Relaxed structures: V4CrFe3

One point defect at a time was put into V4CrFe3: Cr-on-V antisite (8-fold site); Cr vacancy. The perfect cell has 32 atoms. Its lattice was held, and the atoms relaxed.

V4CrFe3 (P4/mmm), spin-polarized, relaxed in r2SCAN (doubtful):
{"group": "P4/mmm", "cell": {"a": 2.945, "c": 11.827}, "sites": [["Cr", "1c", 0.5, 0.5, 0], ["Fe", "1d", 0.5, 0.5, 0.5], ["Fe", "2h", 0.5, 0.5, 0.2477], ["V", "2g", 0, 0, 0.1255], ["V", "2g", 0, 0, 0.3748]]}

A neutral Cr-on-V antisite (8-fold site) in V4CrFe3 (P4/mmm), 32-atom cell, spin-polarized, relaxed in r2SCAN (doubtful):
{"group": "I4mm", "cell": {"a": 5.89, "c": 23.654}, "sites": [["Cr", "2a", 0, 0, 0.1884], ["Cr", "8c", 0.2497, 0.2497, 0.9998], ["Fe", "8c", 0.2454, 0.2454, 0.7511], ["Fe", "8c", 0.2472, 0.2472, 0.6235], ["Fe", "8c", 0.2499, 0.2499, 0.3759], ["V", "2a", 0, 0, 0.065], ["V", "2a", 0, 0, 0.3098], ["V", "2a", 0, 0, 0.4368], ["V", "2a", 0, 0, 0.5626], ["V", "2a", 0, 0, 0.6876], ["V", "2a", 0, 0, 0.8125], ["V", "2a", 0, 0, 0.9371], ["V", "4b", 0, 0.5, 0.0626], ["V", "4b", 0, 0.5, 0.1874], ["V", "4b", 0, 0.5, 0.3122], ["V", "4b", 0, 0.5, 0.4368]]}

A neutral Cr-on-V antisite (8-fold site) in V4CrFe3 (P4/mmm), 32-atom cell, spin-polarized, relaxed in PBEsol:
{"group": "I4mm", "cell": {"a": 5.703, "c": 22.616}, "sites": [["Cr", "2a", 0, 0, 0.1895], ["Cr", "8c", 0.2499, 0.2499, 0], ["Fe", "8c", 0.2427, 0.2427, 0.7508], ["Fe", "8c", 0.248, 0.248, 0.6263], ["Fe", "8c", 0.249, 0.249, 0.3732], ["V", "2a", 0, 0, 0.0642], ["V", "2a", 0, 0, 0.3083], ["V", "2a", 0, 0, 0.4369], ["V", "2a", 0, 0, 0.5611], ["V", "2a", 0, 0, 0.6867], ["V", "2a", 0, 0, 0.8137], ["V", "2a", 0, 0, 0.9391], ["V", "4b", 0, 0.5, 0.062], ["V", "4b", 0, 0.5, 0.1875], ["V", "4b", 0, 0.5, 0.3119], ["V", "4b", 0, 0.5, 0.4381]]}

A neutral Cr vacancy in V4CrFe3 (P4/mmm), 32-atom cell, spin-polarized, relaxed in r2SCAN (doubtful):
{"group": "I4/mmm", "cell": {"a": 5.89, "c": 23.654}, "sites": [["Cr", "2a", 0, 0, 0], ["Cr", "4c", 0, 0.5, 0], ["Fe", "4d", 0, 0.5, 0.25], ["Fe", "4e", 0, 0, 0.1233], ["Fe", "4e", 0, 0, 0.2497], ["Fe", "4e", 0, 0, 0.3743], ["Fe", "8g", 0, 0.5, 0.1234], ["V", "16m", 0.2485, 0.2485, 0.4377], ["V", "16m", 0.2497, 0.2497, 0.1873]]}

A neutral Cr vacancy in V4CrFe3 (P4/mmm), 32-atom cell, spin-polarized, relaxed in PBEsol:
{"group": "I4/mmm", "cell": {"a": 5.703, "c": 22.616}, "sites": [["Cr", "2a", 0, 0, 0], ["Cr", "4c", 0, 0.5, 0], ["Fe", "4d", 0, 0.5, 0.25], ["Fe", "4e", 0, 0, 0.1251], ["Fe", "4e", 0, 0, 0.2494], ["Fe", "4e", 0, 0, 0.3719], ["Fe", "8g", 0, 0.5, 0.1266], ["V", "16m", 0.2454, 0.2454, 0.4397], ["V", "16m", 0.2495, 0.2495, 0.1872]]}
